Relaxed structures: Nb2GaC

In Nb2GaC, every Nb atom was replaced by Ta or W. Each began in the structure of Nb2GaC, and the atoms and the lattice relaxed within its symmetry.

Nb2GaC (R-3m), relaxed in r2SCAN-L (VASP):
{"group": "R-3m", "cell": {"a": 3.157, "c": 20.391}, "sites": [["C", "3b", 0, 0, 0.5], ["Ga", "3a", 0, 0, 0], ["Nb", "6c", 0, 0, 0.2256]]}

Ta2GaC (R-3m), relaxed in PBEsol (our DFT code):
{"group": "R-3m", "cell": {"a": 3.106, "c": 20.341}, "sites": [["C", "3b", 0, 0, 0.5], ["Ga", "3a", 0, 0, 0], ["Ta", "6c", 0, 0, 0.2256]]}

Ta2GaC (R-3m), relaxed in r2SCAN-L (VASP):
{"group": "R-3m", "cell": {"a": 3.133, "c": 20.441}, "sites": [["C", "3b", 0, 0, 0.5], ["Ga", "3a", 0, 0, 0], ["Ta", "6c", 0, 0, 0.2258]]}

W2GaC (R-3m), unstable to distortion according to a learned potential, relaxed in PBEsol (our DFT code):
{"group": "R-3m", "cell": {"a": 2.925, "c": 21.116}, "sites": [["C", "3b", 0, 0, 0.5], ["Ga", "3a", 0, 0, 0], ["W", "6c", 0, 0, 0.2274]]}

W2GaC (R-3m), unstable to distortion according to a learned potential, relaxed in r2SCAN-L (VASP):
{"group": "R-3m", "cell": {"a": 2.914, "c": 21.587}, "sites": [["C", "3b", 0, 0, 0.5], ["Ga", "3a", 0, 0, 0], ["W", "6c", 0, 0, 0.2292]]}

W2GaC (R-3m), unstable to distortion according to a learned potential, relaxed in HSE12s (our DFT code):
{"group": "R-3m", "cell": {"a": 2.926, "c": 21.193}, "sites": [["C", "3b", 0, 0, 0.5], ["Ga", "3a", 0, 0, 0], ["W", "6c", 0, 0, 0.2264]]}

W2GaC (R-3m), unstable to distortion according to a learned potential, relaxed in HSE06 (our DFT code):
{"group": "R-3m", "cell": {"a": 2.925, "c": 21.274}, "sites": [["C", "3b", 0, 0, 0.5], ["Ga", "3a", 0, 0, 0], ["W", "6c", 0, 0, 0.2268]]}

W2GaC (R-3m), held on the lattice of Nb2GaC, relaxed in r2SCAN (our DFT code):
{"group": "R-3m", "cell": {"a": 3.148, "c": 20.402}, "sites": [["C", "3b", 0, 0, 0.5], ["Ga", "3a", 0, 0, 0], ["W", "6c", 0, 0, 0.2214]]}

W2GaC (R-3m), held on the lattice of Nb2GaC, relaxed in PBEsol (our DFT code):
{"group": "R-3m", "cell": {"a": 3.125, "c": 20.296}, "sites": [["C", "3b", 0, 0, 0.5], ["Ga", "3a", 0, 0, 0], ["W", "6c", 0, 0, 0.2219]]}

W2GaC (R-3m), held on the lattice of Nb2GaC, relaxed in r2SCAN-L (VASP):
{"group": "R-3m", "cell": {"a": 3.157, "c": 20.391}, "sites": [["C", "3b", 0, 0, 0.5], ["Ga", "3a", 0, 0, 0], ["W", "6c", 0, 0, 0.222]]}

W2GaC (R-3m), held on the lattice of Nb2GaC, relaxed in HSE06 (our DFT code):
{"group": "R-3m", "cell": {"a": 3.132, "c": 20.439}, "sites": [["C", "3b", 0, 0, 0.5], ["Ga", "3a", 0, 0, 0], ["W", "6c", 0, 0, 0.2208]]}
